RhAuSn2 (P-3m1)

This crystal was derived from PtCuSn2 (P-3m1; itself made from SnCu by substitution) by replacing Cu by Au, then replacing Pt by Rh.

How was it computed?
Structure relaxed by PBE in our DFT code. Relaxed separately: the machine-learned potential PET-OMat-S, r2SCAN (our DFT code) and BLYP (VASP).

Computing times, on virtual CPUs of a shared Intel Xeon (Granite Rapids) server
Method | k-points | One run
PBE (our DFT code) | 10×10×7 | 54 s on 1 CPU
BLYP (VASP) | 10×10×7 | not given
r2SCAN (our DFT code) | 10×10×7 | 49 s on 1 CPU
PET-OMat-S | n/a | under 1 s on 1 CPU
One run is the wall time to compute the 4-atom cell from scratch, at fixed geometry with those k-points, plus any analysis of its bands, orbitals and charges, which differs between methods.

The density of states is a broadened average over interpolated bands, and can be 20% or more from the value at the Fermi level itself. The Fermi velocity is from interpolated bands, which at times puts it 10 to 20% too low.

Where are the atoms?
Trigonal, P-3m1 (No. 164), with a = 4.206 Å, c = 5.560 Å
Au 1b (0, 0, 1/2)
Sn 2d (1/3, 2/3, 0.222)
Rh 1a (0, 0, 0)

What does the calculation predict?
Formation energy (eV/atom): PBE gives −0.331, PET-OMat-S gives −0.345, r2SCAN gives −0.336, BLYP gives −0.265
Volume per atom (Å³): PBE gives 21.29, PET-OMat-S gives 21.36, r2SCAN gives 20.65, BLYP gives 22.83
Bulk modulus (GPa): PBE gives 103, PET-OMat-S gives 90
Density of states at E_F (states/eV per atom): PBE gives 0.47, r2SCAN gives 0.42, BLYP gives 0.57
Shear modulus (GPa): PBE gives 33, PET-OMat-S gives 35
Debye temperature from elasticity (K): PBE gives 215, PET-OMat-S gives 219
Highest phonon at Γ (cm⁻¹): PBE gives 194, PET-OMat-S gives 191
Mean Fermi velocity (10⁵ m/s): PBE gives 7.8, r2SCAN gives 8.7, BLYP gives 6.7

It has no band gap in PBE, and the states at the Fermi level are mainly Sn p and Rh d.

What is known of its stability?
At 0 K, PBE finds no imaginary vibration at the zone centre.